Relaxed structures: GaAl2BP4

In GaAl2BP4, a fraction x of the Al atoms was replaced by In. Every composition used one cell of 8 atoms with 2 of these sites, and the atoms and the lattice relaxed.

GaAl2BP4 (Amm2), relaxed in HSE06 (our DFT code):
{"group": "Amm2", "cell": {"a": 3.689, "b": 7.411, "c": 10.608}, "sites": [["Al", "4d", 0, 0.2495, 0.7507], ["B", "2b", 0.5, 0, 0.998], ["Ga", "2b", 0.5, 0, 0.4974], ["P", "2a", 0, 0, 0.1063], ["P", "2a", 0, 0, 0.6243], ["P", "4e", 0.5, 0.2248, 0.8863]]}

GaAl2BP4 (Amm2), relaxed in MS0 (VASP):
{"group": "Amm2", "cell": {"a": 3.694, "b": 7.407, "c": 10.612}, "sites": [["Al", "4d", 0, 0.249, 0.2505], ["B", "2b", 0.5, 0, 0.9956], ["Ga", "2b", 0.5, 0, 0.5009], ["P", "2a", 0, 0, 0.1051], ["P", "2a", 0, 0, 0.6257], ["P", "4e", 0.5, 0.2274, 0.8858]]}

GaAlInBP4 (Pm), relaxed in HSE06 (our DFT code):
{"group": "Pm", "cell": {"a": 6.598, "b": 3.754, "c": 6.643, "beta": 110.73}, "sites": [["Al", "1a", 0.5019, 0, 0.0008], ["B", "1b", 0.9972, 0.5, 0.0036], ["Ga", "1b", 0.4982, 0.5, 0.5002], ["In", "1a", 0.0044, 0, 0.5041], ["P", "1a", 0.1103, 0, 0.9081], ["P", "1a", 0.6096, 0, 0.3699], ["P", "1b", 0.1197, 0.5, 0.3264], ["P", "1b", 0.6587, 0.5, 0.887]]}

GaAlInBP4 (Pm), relaxed in PBEsol (our DFT code):
{"group": "Pm", "cell": {"a": 6.577, "b": 3.739, "c": 6.624, "beta": 110.82}, "sites": [["Al", "1a", 0.5011, 0, 0.9997], ["B", "1b", 0.9966, 0.5, 0.0028], ["Ga", "1b", 0.4982, 0.5, 0.5004], ["In", "1a", 0.0058, 0, 0.5054], ["P", "1a", 0.1095, 0, 0.9097], ["P", "1a", 0.6098, 0, 0.3703], ["P", "1b", 0.1198, 0.5, 0.3253], ["P", "1b", 0.6592, 0.5, 0.8864]]}

GaAlInBP4 (Pm), relaxed in r2SCAN (our DFT code):
{"group": "Pm", "cell": {"a": 6.602, "b": 3.76, "c": 6.648, "beta": 110.76}, "sites": [["Al", "1a", 0.502, 0, 0.0007], ["B", "1b", 0.997, 0.5, 0.0041], ["Ga", "1b", 0.4983, 0.5, 0.4997], ["In", "1a", 0.0047, 0, 0.5044], ["P", "1a", 0.1111, 0, 0.908], ["P", "1a", 0.6092, 0, 0.3702], ["P", "1b", 0.1202, 0.5, 0.3268], ["P", "1b", 0.6575, 0.5, 0.8861]]}

GaAlInBP4 (Pm), relaxed in MS0 (VASP):
{"group": "Pm", "cell": {"a": 6.599, "b": 3.757, "c": 6.651, "beta": 110.72}, "sites": [["Al", "1a", 0.5047, 0, 0.0017], ["B", "1b", 0.9972, 0.5, 0.0042], ["Ga", "1b", 0.4949, 0.5, 0.4962], ["In", "1a", 0.0046, 0, 0.506], ["P", "1a", 0.1129, 0, 0.9094], ["P", "1a", 0.6091, 0, 0.3705], ["P", "1b", 0.1182, 0.5, 0.3264], ["P", "1b", 0.6583, 0.5, 0.8856]]}

GaAlInBP4 (Pm), relaxed in LDA (CP2K):
{"group": "Pm", "cell": {"a": 6.533, "b": 3.718, "c": 6.58, "beta": 110.78}, "sites": [["Al", "1a", 0.5014, 0, 0.9998], ["B", "1b", 0.9967, 0.5, 0.0031], ["Ga", "1b", 0.4985, 0.5, 0.5005], ["In", "1a", 0.0054, 0, 0.5052], ["P", "1a", 0.11, 0, 0.9095], ["P", "1a", 0.6094, 0, 0.3696], ["P", "1b", 0.12, 0.5, 0.3257], ["P", "1b", 0.6586, 0.5, 0.8866]]}

GaIn2BP4 (Amm2), relaxed in HSE06 (our DFT code):
{"group": "Amm2", "cell": {"a": 3.82, "b": 7.631, "c": 11.181}, "sites": [["B", "2b", 0.5, 0, 0.9959], ["Ga", "2b", 0.5, 0, 0.4996], ["In", "4d", 0, 0.248, 0.2508], ["P", "2a", 0, 0, 0.0965], ["P", "2a", 0, 0, 0.6143], ["P", "4e", 0.5, 0.2246, 0.8961]]}

GaIn2BP4 (Amm2), relaxed in PBEsol (our DFT code):
{"group": "Amm2", "cell": {"a": 3.803, "b": 7.601, "c": 11.136}, "sites": [["B", "2b", 0.5, 0, 0.996], ["Ga", "2b", 0.5, 0, 0.4995], ["In", "4d", 0, 0.2469, 0.2508], ["P", "2a", 0, 0, 0.0952], ["P", "2a", 0, 0, 0.6144], ["P", "4e", 0.5, 0.2244, 0.8967]]}

GaIn2BP4 (Amm2), relaxed in r2SCAN (our DFT code):
{"group": "Amm2", "cell": {"a": 3.826, "b": 7.632, "c": 11.198}, "sites": [["B", "2b", 0.5, 0, 0.9954], ["Ga", "2b", 0.5, 0, 0.5], ["In", "4d", 0, 0.2478, 0.2508], ["P", "2a", 0, 0, 0.0966], ["P", "2a", 0, 0, 0.614], ["P", "4e", 0.5, 0.2252, 0.8962]]}

GaIn2BP4 (Amm2), relaxed in MS0 (VASP):
{"group": "Amm2", "cell": {"a": 3.829, "b": 7.638, "c": 11.201}, "sites": [["B", "2b", 0.5, 0, 0.9952], ["Ga", "2b", 0.5, 0, 0.5002], ["In", "4d", 0, 0.248, 0.2509], ["P", "2a", 0, 0, 0.0966], ["P", "2a", 0, 0, 0.6137], ["P", "4e", 0.5, 0.2245, 0.8962]]}

GaIn2BP4 (Amm2), relaxed in LDA (CP2K):
{"group": "Amm2", "cell": {"a": 3.78, "b": 7.552, "c": 11.07}, "sites": [["B", "2b", 0.5, 0, 0.9958], ["Ga", "2b", 0.5, 0, 0.4997], ["In", "4d", 0, 0.2468, 0.2508], ["P", "2a", 0, 0, 0.0952], ["P", "2a", 0, 0, 0.6146], ["P", "4e", 0.5, 0.2248, 0.8966]]}
